Relaxed structures: LaH2

Superlattices of LaH2 and YH2 were built with (001) interfaces. Each has n planes of La and then n of Y, and n was varied. Each stands free: its atoms and lattice relaxed, so the two kinds of layer share one in-plane lattice. The two pure crystals are given unstrained, in the same structure.

LaH2 (Fm-3m), relaxed in BEEF-vdW (VASP):
{"group": "Fm-3m", "cell": {"a": 5.678}, "sites": [["H", "8c", 0.25, 0.25, 0.25], ["La", "4a", 0, 0, 0]]}

LaH2 (Fm-3m), relaxed in r2SCAN+SOC (our DFT code):
{"group": "Fm-3m", "cell": {"a": 5.665}, "sites": [["H", "8c", 0.25, 0.25, 0.25], ["La", "4a", 0, 0, 0]]}

LaH2 (Fm-3m), relaxed in vdW-DF-C09 (SIESTA):
{"group": "Fm-3m", "cell": {"a": 5.601}, "sites": [["H", "8c", 0.25, 0.25, 0.25], ["La", "4a", 0, 0, 0]]}

LaYH4 (P4/mmm), 1 + 1 superlattice, relaxed in PBEsol (our DFT code):
{"group": "P4/mmm", "cell": {"a": 3.772, "c": 5.456}, "sites": [["H", "4i", 0, 0.5, 0.2268], ["La", "1d", 0.5, 0.5, 0.5], ["Y", "1a", 0, 0, 0]]}

LaYH4 (P4/mmm), 1 + 1 superlattice, relaxed in BEEF-vdW (VASP):
{"group": "P4/mmm", "cell": {"a": 3.821, "c": 5.529}, "sites": [["H", "4i", 0, 0.5, 0.2256], ["La", "1d", 0.5, 0.5, 0.5], ["Y", "1a", 0, 0, 0]]}

LaYH4 (P4/mmm), 1 + 1 superlattice, relaxed in LDA (GPAW):
{"group": "P4/mmm", "cell": {"a": 3.734, "c": 5.43}, "sites": [["H", "4i", 0, 0.5, 0.2257], ["La", "1d", 0.5, 0.5, 0.5], ["Y", "1a", 0, 0, 0]]}

LaYH4 (P4/mmm), 1 + 1 superlattice, relaxed in r2SCAN+SOC (our DFT code):
{"group": "P4/mmm", "cell": {"a": 3.816, "c": 5.51}, "sites": [["H", "4i", 0, 0.5, 0.2259], ["La", "1d", 0.5, 0.5, 0.5], ["Y", "1a", 0, 0, 0]]}

LaYH4 (P4/mmm), 1 + 1 superlattice, relaxed in HSE06 (our DFT code):
{"group": "P4/mmm", "cell": {"a": 3.812, "c": 5.482}, "sites": [["H", "4i", 0, 0.5, 0.2269], ["La", "1d", 0.5, 0.5, 0.5], ["Y", "1a", 0, 0, 0]]}

LaYH4 (P4/mmm), 1 + 1 superlattice, relaxed in HISS (our DFT code):
{"group": "P4/mmm", "cell": {"a": 3.81, "c": 5.484}, "sites": [["H", "4i", 0, 0.5, 0.2263], ["La", "1d", 0.5, 0.5, 0.5], ["Y", "1a", 0, 0, 0]]}

LaYH4 (P4/mmm), 1 + 1 superlattice, relaxed in vdW-DF-C09 (SIESTA):
{"group": "P4/mmm", "cell": {"a": 3.776, "c": 5.457}, "sites": [["H", "4i", 0, 0.5, 0.2272], ["La", "1d", 0.5, 0.5, 0.5], ["Y", "1a", 0, 0, 0]]}

LaYH4 (P4/nmm), 2 + 2 superlattice, relaxed in PBEsol (our DFT code):
{"group": "P4/nmm", "origin": 2, "cell": {"a": 3.76, "c": 10.963}, "sites": [["H", "2a", 0.25, 0.75, 0], ["H", "2b", 0.25, 0.75, 0.5], ["H", "4f", 0.25, 0.75, 0.2283], ["La", "2c", 0.25, 0.25, 0.6348], ["Y", "2c", 0.25, 0.25, 0.1155]]}

LaYH4 (P4/nmm), 2 + 2 superlattice, relaxed in r2SCAN+SOC (our DFT code):
{"group": "P4/nmm", "origin": 2, "cell": {"a": 3.807, "c": 11.055}, "sites": [["H", "2a", 0.25, 0.75, 0], ["H", "2b", 0.25, 0.75, 0.5], ["H", "4f", 0.25, 0.75, 0.2283], ["La", "2c", 0.25, 0.25, 0.6345], ["Y", "2c", 0.25, 0.25, 0.1159]]}

LaYH4 (P4/nmm), 2 + 2 superlattice, relaxed in vdW-DF-C09 (SIESTA):
{"group": "P4/nmm", "origin": 2, "cell": {"a": 3.767, "c": 10.953}, "sites": [["H", "2a", 0.25, 0.75, 0], ["H", "2b", 0.25, 0.75, 0.5], ["H", "4f", 0.25, 0.75, 0.2286], ["La", "2c", 0.25, 0.25, 0.6345], ["Y", "2c", 0.25, 0.25, 0.1157]]}

YH2 (Fm-3m), relaxed in LDA (GPAW):
{"group": "Fm-3m", "cell": {"a": 5.104}, "sites": [["H", "8c", 0.25, 0.25, 0.25], ["Y", "4a", 0, 0, 0]]}

YH2 (Fm-3m), relaxed in r2SCAN+SOC (our DFT code):
{"group": "Fm-3m", "cell": {"a": 5.201}, "sites": [["H", "8c", 0.25, 0.25, 0.25], ["Y", "4a", 0, 0, 0]]}

YH2 (Fm-3m), relaxed in HISS (our DFT code):
{"group": "Fm-3m", "cell": {"a": 5.186}, "sites": [["H", "8c", 0.25, 0.25, 0.25], ["Y", "4a", 0, 0, 0]]}

YH2 (Fm-3m), relaxed in vdW-DF-C09 (SIESTA):
{"group": "Fm-3m", "cell": {"a": 5.161}, "sites": [["H", "8c", 0.25, 0.25, 0.25], ["Y", "4a", 0, 0, 0]]}
